Relaxed structures: RhGe4

In RhGe4, every Rh atom was replaced by Ru or Pd. Each began in the structure of RhGe4, and the atoms and the lattice relaxed within its symmetry.

RhGe4 (P3121), relaxed in r2SCAN (our DFT code):
{"group": "P3_121", "cell": {"a": 6.217, "c": 7.829}, "sites": [["Ge", "3b", 0, 0.0699, "1/6"], ["Ge", "3b", 0, 0.6131, "1/6"], ["Ge", "6c", 0.2222, 0.4831, 0.948], ["Rh", "3a", 0, 0.318, "2/3"]]}

RhGe4 (P3121), relaxed in PBEsol (our DFT code):
{"group": "P3_121", "cell": {"a": 6.174, "c": 7.803}, "sites": [["Ge", "3b", 0, 0.0806, "1/6"], ["Ge", "3b", 0, 0.6172, "1/6"], ["Ge", "6c", 0.2238, 0.4877, 0.9452], ["Rh", "3a", 0, 0.3154, "2/3"]]}

RhGe4 (P3121), relaxed in BEEF-vdW (VASP):
{"group": "P3_121", "cell": {"a": 6.308, "c": 7.965}, "sites": [["Ge", "3b", 0, 0.0768, "1/6"], ["Ge", "3b", 0, 0.616, "1/6"], ["Ge", "6c", 0.2238, 0.4868, 0.9456], ["Rh", "3a", 0, 0.3167, "2/3"]]}

RhGe4 (P3121), relaxed in HSE06 (our DFT code):
{"group": "P3_121", "cell": {"a": 6.197, "c": 7.797}, "sites": [["Ge", "3b", 0, 0.0721, "1/6"], ["Ge", "3b", 0, 0.6155, "1/6"], ["Ge", "6c", 0.2228, 0.4866, 0.9456], ["Rh", "3a", 0, 0.319, "2/3"]]}

RuGe4 (P3121), relaxed in PBEsol (our DFT code):
{"group": "P3_121", "cell": {"a": 6.135, "c": 7.87}, "sites": [["Ge", "3b", 0, 0.0811, "1/6"], ["Ge", "3b", 0, 0.6139, "1/6"], ["Ge", "6c", 0.2329, 0.4903, 0.9406], ["Ru", "3a", 0, 0.3069, "2/3"]]}

RuGe4 (P3121), relaxed in BEEF-vdW (VASP):
{"group": "P3_121", "cell": {"a": 6.265, "c": 8.005}, "sites": [["Ge", "3b", 0, 0.0762, "1/6"], ["Ge", "3b", 0, 0.6143, "1/6"], ["Ge", "6c", 0.2322, 0.4891, 0.9419], ["Ru", "3a", 0, 0.3089, "2/3"]]}

RuGe4 (P3121), relaxed in HSE06 (our DFT code):
{"group": "P3_121", "cell": {"a": 6.145, "c": 7.882}, "sites": [["Ge", "3b", 0, 0.0726, "1/6"], ["Ge", "3b", 0, 0.6104, "1/6"], ["Ge", "6c", 0.2335, 0.4887, 0.9406], ["Ru", "3a", 0, 0.3085, "2/3"]]}

PdGe4 (P3121), relaxed in r2SCAN (our DFT code):
{"group": "P3_121", "cell": {"a": 6.307, "c": 7.927}, "sites": [["Ge", "3b", 0, 0.0884, "1/6"], ["Ge", "3b", 0, 0.618, "1/6"], ["Ge", "6c", 0.2196, 0.4848, 0.9553], ["Pd", "3a", 0, 0.3141, "2/3"]]}

PdGe4 (P3121), relaxed in PBEsol (our DFT code):
{"group": "P3_121", "cell": {"a": 6.259, "c": 7.893}, "sites": [["Ge", "3b", 0, 0.098, "1/6"], ["Ge", "3b", 0, 0.6219, "1/6"], ["Ge", "6c", 0.2209, 0.49, 0.9513], ["Pd", "3a", 0, 0.3125, "2/3"]]}
